Relaxed structures: MoP

One point defect at a time was put into strained MoP: Mo-on-P antisite; Mo vacancy; P-on-Mo antisite. The perfect cell has 36 atoms. Its lattice was held, and the atoms relaxed.

MoP (P3m1), under +2.4% of biaxial strain in the (0001) plane, relaxed in PBEsol (Quantum ESPRESSO):
{"group": "P3m1", "cell": {"a": 3.285, "c": 3.122}, "sites": [["Mo", "1a", 0, 0, 0.9999], ["P", "1c", "2/3", "1/3", 0.5001]]}

A neutral Mo-on-P antisite in MoP (P3m1), under +2.4% of biaxial strain in the (0001) plane, 36-atom cell, relaxed in PBEsol (Quantum ESPRESSO):
{"group": "R3m", "cell": {"a": 9.855, "c": 18.734}, "sites": [["Mo", "3a", 0, 0, 0.2811], ["Mo", "9b", 0.0778, 0.5389, 0.8866], ["Mo", "9b", 0.11, 0.555, 0.5564], ["Mo", "9b", 0.1107, 0.2214, 0.7228], ["Mo", "9b", 0.1107, 0.2214, 0.0576], ["Mo", "9b", 0.111, 0.5555, 0.0542], ["Mo", "9b", 0.111, 0.2221, 0.5562], ["P", "3a", 0, 0, 0.1459], ["P", "3a", 0, 0, 0.4698], ["P", "3a", 0, 0, 0.6408], ["P", "3a", 0, 0, 0.8075], ["P", "3a", 0, 0, 0.9732], ["P", "18c", 0.002, 0.3345, 0.6403], ["P", "18c", 0.0072, 0.3358, 0.4706]]}

A neutral Mo vacancy in MoP (P3m1), under +2.4% of biaxial strain in the (0001) plane, 36-atom cell, relaxed in PBEsol (Quantum ESPRESSO):
{"group": "R3m", "cell": {"a": 9.855, "c": 18.734}, "sites": [["Mo", "3a", 0, 0, 0.1651], ["Mo", "3a", 0, 0, 0.3324], ["Mo", "3a", 0, 0, 0.4992], ["Mo", "3a", 0, 0, 0.6675], ["Mo", "3a", 0, 0, 0.8354], ["Mo", "18c", 0.0012, 0.3341, 0.5], ["Mo", "18c", 0.0021, 0.3344, 0.3333], ["P", "9b", 0.2173, 0.1086, 0.083], ["P", "9b", 0.2178, 0.1089, 0.9172], ["P", "9b", 0.2203, 0.1101, 0.5829], ["P", "9b", 0.2206, 0.4412, 0.9174], ["P", "9b", 0.221, 0.442, 0.0826], ["P", "9b", 0.2217, 0.1109, 0.7503]]}

A neutral P-on-Mo antisite in MoP (P3m1), under +2.4% of biaxial strain in the (0001) plane, 36-atom cell, relaxed in PBEsol (Quantum ESPRESSO):
{"group": "R3m", "cell": {"a": 9.855, "c": 18.734}, "sites": [["Mo", "3a", 0, 0, 0.1669], ["Mo", "3a", 0, 0, 0.3324], ["Mo", "3a", 0, 0, 0.4987], ["Mo", "3a", 0, 0, 0.6672], ["Mo", "3a", 0, 0, 0.834], ["Mo", "18c", 0.0001, 0.3372, 0.9989], ["Mo", "18c", 0.0024, 0.3357, 0.1661], ["P", "3a", 0, 0, 0.0247], ["P", "9b", 0.2181, 0.4362, 0.7494], ["P", "9b", 0.2195, 0.1097, 0.5826], ["P", "9b", 0.2216, 0.1108, 0.9157], ["P", "9b", 0.2217, 0.4434, 0.9162], ["P", "9b", 0.2218, 0.4436, 0.4169], ["P", "9b", 0.2221, 0.4442, 0.0814]]}
